Orthorhombic TiNbRh6Pb4 from first principles

This crystal was built from TiRh3In2 (P4/mmm) by replacing 50% of the Ti by Nb in an ordered pattern, then rearranging the Nb and Ti atoms into a pattern of space group Cmmm, then replacing In by Pb.

Our DFT code relaxed the cell in r2SCAN, with our DFT code's soft PAW datasets, plane waves to 500 eV, Gaussian smearing of 0.1 eV. A copy was also relaxed with the hybrid HSE06 (our DFT code) and PBEsol (our DFT code).

Computing times, on virtual CPUs of a shared AMD EPYC server
Method | k-points | One run
r2SCAN (our DFT code) | 5×5×10 | 1.9 min on 1 CPU
r2SCAN (VASP) | 5×5×10 | not given
PBEsol (our DFT code) | 5×5×10 | 75 s on 1 CPU
r2SCAN+SOC (our DFT code) | 5×5×10 | 3.6 min on 4 CPUs
HISS+SOC (our DFT code) | 5×5×10 | 6 min on 16 CPUs
HSE06 (our DFT code) | 5×5×10 | 2.4 min on 12 CPUs
One run is the wall time to compute the 12-atom cell from scratch, at fixed geometry with those k-points, plus any analysis of its bands, orbitals and charges, which differs between methods.

A machine-learned potential finds that this structure, once disturbed, distorts and gains at least 29 meV per atom. HSE06 tends to make a metal's bands too wide and its moments too large, so a GGA is often nearer to measurement. The density of states is a broadened average over interpolated bands, and can be 20% or more from the value at the Fermi level itself.

Property | Method and value
Formation energy (eV/atom) | r2SCAN gives −0.187, HSE06 gives −0.326, PBEsol gives −0.144
Volume per atom (Å³) | r2SCAN gives 17.62, HSE06 gives 17.30, PBEsol gives 17.24
Bulk modulus (GPa) | PBEsol gives 155
Density of states within 0.4 eV of E_F (states/eV per atom) | r2SCAN gives 0.71, HSE06 gives 0.51, PBEsol gives 0.74

It has no band gap in r2SCAN. It has none in HISS+SOC or HSE06 either.

At 0 K, PBEsol finds it unstable, with imaginary vibration at the zone centre (down to 37i cm⁻¹).

The crystal is orthorhombic (Cmmm). Its primitive cell in fractional coordinates:
a, b, c = 10.3, 10.3, 3.129 Å; α, β, γ = 90°, 90°, 140.44°
Nb 0 0 0
Ti 0.5 0.5 0
Rh 0 0.5 0.5
Rh 0.5 0 0.5
Rh 0.7958 0.6545 0.5
Rh 0.3455 0.2042 0.5
Rh 0.2042 0.3455 0.5
Rh 0.6545 0.7958 0.5
Pb 0.1583 0.8417 0
Pb 0.6662 0.3338 0
Pb 0.3338 0.6662 0
Pb 0.8417 0.1583 0